Relaxed structures: YAgCuPb

In YAgCuPb, every Pb atom was replaced by Cd or Sn. Each began in the structure of YAgCuPb, and the atoms and the lattice relaxed within its symmetry.

YAgCuPb (F-43m), relaxed in r2SCAN (VASP):
{"group": "F-43m", "cell": {"a": 6.924}, "sites": [["Ag", "4d", 0.25, 0.25, 0.75], ["Cu", "4c", 0.25, 0.25, 0.25], ["Pb", "4b", 0, 0, 0.5], ["Y", "4a", 0, 0, 0]]}

YAgCuPb (F-43m), relaxed in WC (GPAW):
{"group": "F-43m", "cell": {"a": 6.859}, "sites": [["Ag", "4d", 0.25, 0.25, 0.75], ["Cu", "4c", 0.25, 0.25, 0.25], ["Pb", "4b", 0, 0, 0.5], ["Y", "4a", 0, 0, 0]]}

YAgCuPb (F-43m), relaxed in optPBE-vdW (VASP):
{"group": "F-43m", "cell": {"a": 7.015}, "sites": [["Ag", "4d", 0.25, 0.25, 0.75], ["Cu", "4c", 0.25, 0.25, 0.25], ["Pb", "4b", 0, 0, 0.5], ["Y", "4a", 0, 0, 0]]}

YAgCuPb (F-43m), relaxed in rSCAN (GPAW):
{"group": "F-43m", "cell": {"a": 6.919}, "sites": [["Ag", "4d", 0.25, 0.25, 0.75], ["Cu", "4c", 0.25, 0.25, 0.25], ["Pb", "4b", 0, 0, 0.5], ["Y", "4a", 0, 0, 0]]}

YAgCuCd (F-43m), unstable to distortion according to a learned potential, relaxed in PBEsol (VASP):
{"group": "F-43m", "cell": {"a": 6.716}, "sites": [["Ag", "4d", 0.25, 0.25, 0.75], ["Cd", "4b", 0, 0, 0.5], ["Cu", "4c", 0.25, 0.25, 0.25], ["Y", "4a", 0, 0, 0]]}

YAgCuCd (F-43m), unstable to distortion according to a learned potential, relaxed in WC (GPAW):
{"group": "F-43m", "cell": {"a": 6.714}, "sites": [["Ag", "4d", 0.25, 0.25, 0.75], ["Cd", "4b", 0, 0, 0.5], ["Cu", "4c", 0.25, 0.25, 0.25], ["Y", "4a", 0, 0, 0]]}

YAgCuCd (F-43m), unstable to distortion according to a learned potential, relaxed in optPBE-vdW (VASP):
{"group": "F-43m", "cell": {"a": 6.864}, "sites": [["Ag", "4d", 0.25, 0.25, 0.75], ["Cd", "4b", 0, 0, 0.5], ["Cu", "4c", 0.25, 0.25, 0.25], ["Y", "4a", 0, 0, 0]]}

YAgCuCd (F-43m), unstable to distortion according to a learned potential, relaxed in rSCAN (GPAW):
{"group": "F-43m", "cell": {"a": 6.779}, "sites": [["Ag", "4d", 0.25, 0.25, 0.75], ["Cd", "4b", 0, 0, 0.5], ["Cu", "4c", 0.25, 0.25, 0.25], ["Y", "4a", 0, 0, 0]]}

YAgCuSn (F-43m), relaxed in r2SCAN (VASP):
{"group": "F-43m", "cell": {"a": 6.803}, "sites": [["Ag", "4d", 0.25, 0.25, 0.75], ["Cu", "4c", 0.25, 0.25, 0.25], ["Sn", "4b", 0, 0, 0.5], ["Y", "4a", 0, 0, 0]]}

YAgCuSn (F-43m), relaxed in PBEsol (VASP):
{"group": "F-43m", "cell": {"a": 6.739}, "sites": [["Ag", "4d", 0.25, 0.25, 0.75], ["Cu", "4c", 0.25, 0.25, 0.25], ["Sn", "4b", 0, 0, 0.5], ["Y", "4a", 0, 0, 0]]}

YAgCuSn (F-43m), relaxed in WC (GPAW):
{"group": "F-43m", "cell": {"a": 6.745}, "sites": [["Ag", "4d", 0.25, 0.25, 0.75], ["Cu", "4c", 0.25, 0.25, 0.25], ["Sn", "4b", 0, 0, 0.5], ["Y", "4a", 0, 0, 0]]}

YAgCuSn (F-43m), relaxed in optPBE-vdW (VASP):
{"group": "F-43m", "cell": {"a": 6.887}, "sites": [["Ag", "4d", 0.25, 0.25, 0.75], ["Cu", "4c", 0.25, 0.25, 0.25], ["Sn", "4b", 0, 0, 0.5], ["Y", "4a", 0, 0, 0]]}

YAgCuSn (F-43m), relaxed in rSCAN (GPAW):
{"group": "F-43m", "cell": {"a": 6.799}, "sites": [["Ag", "4d", 0.25, 0.25, 0.75], ["Cu", "4c", 0.25, 0.25, 0.25], ["Sn", "4b", 0, 0, 0.5], ["Y", "4a", 0, 0, 0]]}

YAgCuSn (F-43m), relaxed in LDA (SIESTA):
{"group": "F-43m", "cell": {"a": 6.649}, "sites": [["Ag", "4d", 0.25, 0.25, 0.75], ["Cu", "4c", 0.25, 0.25, 0.25], ["Sn", "4b", 0, 0, 0.5], ["Y", "4a", 0, 0, 0]]}

YAgCuSn (F-43m), held on the lattice of YAgCuPb, relaxed in r2SCAN (VASP):
{"group": "F-43m", "cell": {"a": 6.924}, "sites": [["Ag", "4d", 0.25, 0.25, 0.75], ["Cu", "4c", 0.25, 0.25, 0.25], ["Sn", "4b", 0, 0, 0.5], ["Y", "4a", 0, 0, 0]]}

YAgCuSn (F-43m), held on the lattice of YAgCuPb, relaxed in PBEsol (VASP):
{"group": "F-43m", "cell": {"a": 6.854}, "sites": [["Ag", "4d", 0.25, 0.25, 0.75], ["Cu", "4c", 0.25, 0.25, 0.25], ["Sn", "4b", 0, 0, 0.5], ["Y", "4a", 0, 0, 0]]}

YAgCuSn (F-43m), held on the lattice of YAgCuPb, relaxed in WC (GPAW):
{"group": "F-43m", "cell": {"a": 6.859}, "sites": [["Ag", "4d", 0.25, 0.25, 0.75], ["Cu", "4c", 0.25, 0.25, 0.25], ["Sn", "4b", 0, 0, 0.5], ["Y", "4a", 0, 0, 0]]}

YAgCuSn (F-43m), held on the lattice of YAgCuPb, relaxed in optPBE-vdW (VASP):
{"group": "F-43m", "cell": {"a": 7.015}, "sites": [["Ag", "4d", 0.25, 0.25, 0.75], ["Cu", "4c", 0.25, 0.25, 0.25], ["Sn", "4b", 0, 0, 0.5], ["Y", "4a", 0, 0, 0]]}

YAgCuSn (F-43m), held on the lattice of YAgCuPb, relaxed in rSCAN (GPAW):
{"group": "F-43m", "cell": {"a": 6.919}, "sites": [["Ag", "4d", 0.25, 0.25, 0.75], ["Cu", "4c", 0.25, 0.25, 0.25], ["Sn", "4b", 0, 0, 0.5], ["Y", "4a", 0, 0, 0]]}
